Relaxed structures: HfVO4

Films of HfVO4 with (010) faces were cut to different thicknesses. Each has the bulk's composition, and bare surfaces. Indices refer to the conventional cell of the ordered crystal (Cmmm). On the tetragonal axes of the simpler crystal in which V and Hf aren't told apart, (010) is of the type {110}. The in-plane lattice was held at the bulk's, and all atoms relaxed.

The (010) surface of HfVO4 (Cmmm), 9.9 Å film, spin-polarized, relaxed in PBEsol (VASP):
18
Lattice="3.0805 0 0 0 6.5267 0 0 0 22.0172" pbc="T T F"
O 1.54 3.263 6.549
O 0 1.283 7.482
V 0 3.263 7.51
O 0 5.244 7.482
Hf 1.54 0 7.846
O 1.54 3.263 8.928
O 1.54 0 9.776
V 0 0 11.009
O 0 1.89 11.009
Hf 1.54 3.263 11.009
O 0 4.637 11.009
O 1.54 0 12.241
O 1.54 3.263 13.089
Hf 1.54 0 14.171
O 0 1.283 14.536
V 0 3.263 14.507
O 0 5.244 14.536
O 1.54 3.263 15.469

The (010) surface of HfVO4 (Cmmm), 13.2 Å film, spin-polarized, relaxed in PBEsol (VASP):
24
Lattice="3.0805 0 0 0 6.5267 0 0 0 25.3122" pbc="T T F"
O 1.54 3.263 6.456
V 0 3.263 7.41
O 0 1.285 7.498
O 0 5.241 7.498
Hf 1.54 0 7.91
O 1.54 3.263 8.838
O 1.54 0 9.833
Hf 1.54 3.263 10.837
O 0 1.909 11.001
O 0 4.617 11.001
V 0 0 11.171
O 1.54 0 12.283
O 1.54 3.263 13.029
V 0 3.263 14.142
O 0 1.354 14.311
O 0 5.173 14.311
Hf 1.54 0 14.475
O 1.54 3.263 15.479
O 1.54 0 16.474
Hf 1.54 3.263 17.402
O 0 1.978 17.814
O 0 4.549 17.814
V 0 0 17.903
O 1.54 0 18.856
